Crystal record: Hf4TiGeSi2O16 (P-4m2)

This crystal was derived from Hf2SnSiO8 (I-4m2; itself made from HfSiO4 by substitution) by replacing 50% of the Sn by Ti in an ordered pattern, then replacing Sn by Ge.

Method
VASP relaxed the cell in LDA, with PBE PAW potentials (O, Si, Ti_sv, Ge_d, Hf_pv), a 520 eV cutoff, Gaussian smearing of 0.1 eV. A copy was also relaxed with the machine-learned potential PET-OMat-S.

Computing times, on virtual CPUs of a shared server
Method | k-points | One run
LDA (VASP) | 5×5×5 | 2.9 min on 4 CPUs
PET-OMat-S | n/a | under 1 s on 1 CPU
One run is the wall time to compute the 24-atom cell from scratch, at fixed geometry with those k-points, plus any analysis of its bands, orbitals and charges, which differs between methods.

Structure
The crystal is tetragonal (P-4m2). Its primitive cell in extended XYZ format, in Å:
24
Lattice="0 0 6.0854 6.5829 0 0 0 6.5829 0" pbc="T T T"
O 3.291 4.536 4.886
O 0 1.273 1.804
O 2.081 0 0.454
O 5.368 3.291 3.443
O 4.502 0 0.454
O 1.215 3.291 3.443
O 0 5.31 1.804
O 3.291 2.047 4.886
O 4.536 3.291 1.199
O 1.273 0 4.281
O 3.291 5.368 2.643
O 0 2.081 5.631
O 3.291 1.215 2.643
O 0 4.502 5.631
O 5.31 0 4.281
O 2.047 3.291 1.199
Si 3.291 0 1.556
Si 0 3.291 4.53
Ti 0 0 3.043
Ge 3.291 3.291 0
Hf 0 0 0
Hf 3.291 3.291 3.043
Hf 0 3.291 1.464
Hf 3.291 0 4.622

Hf has 8 O at 2.05 to 2.32 Å; Ti has 4 O at 1.78 Å; Si has 4 O at 1.63 to 1.64 Å.

Stability
At 0 K, PET-OMat-S finds no imaginary vibration at the zone centre.

Properties
Property | LDA | PET-OMat-S
Band gap (eV) | 4.16 | n/a
Formation energy (eV/atom) | −3.467 | n/a
Volume per atom (Å³) | 10.99 | 11.54
Bulk modulus (GPa) | n/a | 208
Harmonic-mean hole mass (m_e) | 3.44 | n/a

In LDA the gap is direct; the valence edge is mainly O p; the conduction edge is mainly Ti d.